Relaxed structures: Pt3Zn3Sb2

Hydrostatic pressure was applied to Pt3Zn3Sb2. The atoms and the lattice relaxed at each pressure.

Pt3Zn3Sb2 (Pmm2), at 2 GPa, relaxed in PBEsol (VASP):
{"group": "Pmm2", "cell": {"a": 4.811, "b": 6.1, "c": 4.539}, "sites": [["Pt", "1c", 0.5, 0, 0.625], ["Pt", "2g", 0, 0.263, 0.8768], ["Sb", "1a", 0, 0, 0.3672], ["Sb", "1d", 0.5, 0.5, 0.6577], ["Zn", "1b", 0, 0.5, 0.3435], ["Zn", "2h", 0.5, 0.2215, 0.1265]]}

Pt3Zn3Sb2 (Pmm2), at 4 GPa, relaxed in PBEsol (VASP):
{"group": "Pmm2", "cell": {"a": 4.779, "b": 6.048, "c": 4.539}, "sites": [["Pt", "1c", 0.5, 0, 0.6278], ["Pt", "2g", 0, 0.2622, 0.8751], ["Sb", "1a", 0, 0, 0.3662], ["Sb", "1d", 0.5, 0.5, 0.6565], ["Zn", "1b", 0, 0.5, 0.342], ["Zn", "2h", 0.5, 0.2231, 0.1287]]}

Pt3Zn3Sb2 (Pmm2), at 8 GPa, relaxed in PBEsol (VASP):
{"group": "Pmm2", "cell": {"a": 4.716, "b": 5.964, "c": 4.538}, "sites": [["Pt", "1c", 0.5, 0, 0.6331], ["Pt", "2g", 0, 0.2614, 0.8715], ["Sb", "1a", 0, 0, 0.3634], ["Sb", "1d", 0.5, 0.5, 0.6552], ["Zn", "1b", 0, 0.5, 0.339], ["Zn", "2h", 0.5, 0.2261, 0.1331]]}
